Relaxed structures: Ba2HfZrO6

In Ba2HfZrO6, every Ba atom was replaced by Mg, Sr, Cd or Pb. Each began in the structure of Ba2HfZrO6, and the atoms and the lattice relaxed within its symmetry.

Pb2HfZrO6 (P4/mmm), held on the lattice of Ba2HfZrO6, relaxed in PBE:
{"group": "P4/mmm", "cell": {"a": 4.217, "c": 8.434}, "sites": [["Hf", "1b", 0, 0, 0.5], ["O", "2e", 0, 0.5, 0.5], ["O", "2f", 0, 0.5, 0], ["O", "2g", 0, 0, 0.251], ["Pb", "2h", 0.5, 0.5, 0.2507], ["Zr", "1a", 0, 0, 0]]}
